Relaxed structures: Rb2PtS2

Films of Rb2PtS2 with (100) faces were cut to different thicknesses. Each has the bulk's composition, and bare surfaces. The in-plane lattice was held at the bulk's, and all atoms relaxed.

The (100) surface of Rb2PtS2 (Immm), 3.7 Å film, relaxed in PBE (GPAW):
10
Lattice="7.3758 0 0 0 10.0167 0 0 0 14.843" pbc="T T F"
Rb 0 2.461 6.038
Rb 0 7.556 6.038
Pt 3.688 5.008 6.524
S 1.627 5.008 7.284
S 5.749 5.008 7.284
S 2.061 0 7.56
S 5.315 0 7.56
Pt 0 0 8.319
Rb 3.688 2.548 8.805
Rb 3.688 7.469 8.805

The (100) surface of Rb2PtS2 (Immm), 5.5 Å film, relaxed in PBE (GPAW):
15
Lattice="7.3758 0 0 0 10.0167 0 0 0 16.6861" pbc="T T F"
Rb 0 2.753 6.117
Rb 0 7.263 6.117
S 1.527 0 6.548
S 5.849 0 6.548
Pt 3.688 5.008 6.904
Pt 0 0 8.343
Rb 3.688 1.817 8.343
S 1.93 5.008 8.343
S 5.445 5.008 8.343
Rb 3.688 8.2 8.343
Pt 3.688 5.008 9.782
S 1.527 0 10.138
S 5.849 0 10.138
Rb 0 2.753 10.569
Rb 0 7.263 10.569

The (100) surface of Rb2PtS2 (Immm), 7.4 Å film, relaxed in PBE (GPAW):
20
Lattice="7.3758 0 0 0 10.0167 0 0 0 18.5291" pbc="T T F"
Rb 0 2.699 5.909
Rb 0 7.317 5.909
S 1.453 0 6.944
S 5.922 0 6.944
Pt 3.688 5.008 7.036
S 1.634 5.008 7.817
S 5.742 5.008 7.817
Rb 3.688 1.897 8.408
Rb 3.688 8.119 8.408
Pt 0 0 8.689
Pt 3.688 5.008 9.84
Rb 0 3.111 10.121
Rb 0 6.906 10.121
S 2.054 0 10.712
S 5.322 0 10.712
Pt 0 0 11.493
S 2.234 5.008 11.585
S 5.141 5.008 11.585
Rb 3.688 2.309 12.62
Rb 3.688 7.708 12.62
